Trigonal HfSi7C8 from first principles

HfSi7C8 was built from SnSi7C8 (R3m; itself made from SiC by substitution) by replacing Sn by Hf.

r2SCAN: meta-GGA DFT (our DFT code), gave the structure
PBE: plane-wave DFT (our DFT code), relaxed for itself
MACE-MPA-0: machine-learned potential, relaxed for itself

Computing times, on virtual CPUs of a shared Intel Xeon (Granite Rapids) server
Method | k-points | One run
r2SCAN (our DFT code) | 11×11×11 | 3.4 min on 4 CPUs
r2SCAN (VASP) | 11×11×11 | not given
PBE (our DFT code) | 11×11×11 | 4 min on 2 CPUs
MACE-MPA-0 | n/a | under 1 s on 1 CPU
One run is the wall time to compute the 16-atom cell from scratch, at fixed geometry with those k-points, plus any analysis of its bands, orbitals and charges, which differs between methods.

A machine-learned potential finds that this structure, once disturbed, distorts and gains at least 42 meV per atom. The formation energy's elemental references include diamond-cubic C. In r2SCAN, the conduction edge lies off the points of symmetry and was only roughly located, which at times puts the electron mass 10% or more off.

data_HfSi7C8
_symmetry_space_group_name_H-M 'R3m'
_symmetry_Int_Tables_number 160
_cell_length_a 3.133
_cell_length_b 3.133
_cell_length_c 62.09
_cell_angle_alpha 90
_cell_angle_beta 90
_cell_angle_gamma 120
loop_
_atom_site_label
_atom_site_fract_x
_atom_site_fract_y
_atom_site_fract_z
C1 0 0 0.0306
C2 0 0 0.5357
C3 0 0 0.9094
C4 0 0 0.2831
C5 0 0 0.1511
C6 0 0 0.6567
C7 0 0 0.7376
C8 0 0 0.4447
Si1 0 0 0.1213
Si2 0 0 0.6262
Si3 0 0 0.4142
Si4 0 0 0
Si5 0 0 0.7071
Si6 0 0 0.2525
Si7 0 0 0.8787
Hf1 0 0 0.4999

Method | Band gap (eV) | Formation energy (eV/atom) | Volume per atom (Å³) | Harmonic-mean electron mass (m_e)
r2SCAN | 1.34 | −0.270 | 10.99 | 0.508
PBE | 1.10 | −0.182 | 11.17 | 0.518
MACE-MPA-0 | n/a | −0.171 | 11.24 | n/a

In r2SCAN the gap is indirect; the valence edge is mainly C p; the conduction edge is mainly Hf d.

At 0 K, MACE-MPA-0 finds it unstable against strain.